Relaxed structures: LaSO

Films of LaSO with (110) faces were cut to different thicknesses. Each has the bulk's composition, and bare surfaces. The in-plane lattice was held at the bulk's, and all atoms relaxed.

The (110) surface of LaSO (Cmce), 8.1 Å film, relaxed in PBE (Quantum ESPRESSO):
18
Lattice="5.9528 0 0 0 7.3058 0 0 0 20.1837" pbc="T T F"
S 3.88 6.245 6.519
La 0.008 4.066 6.773
O 1.368 2.512 7.53
O 4.565 2.566 7.466
S 2.269 5.876 7.863
La 5.921 0.789 8.273
La 2.978 2.909 9.156
S 5.25 5.22 9.381
O 1.487 1.204 10.124
O 4.466 1.242 10.059
S 0.703 4.531 10.802
La 2.975 6.843 11.027
La 0.032 1.657 11.91
S 3.684 3.876 12.321
O 1.388 7.186 12.718
O 4.585 7.24 12.654
La 5.945 5.686 13.41
S 2.073 3.507 13.665
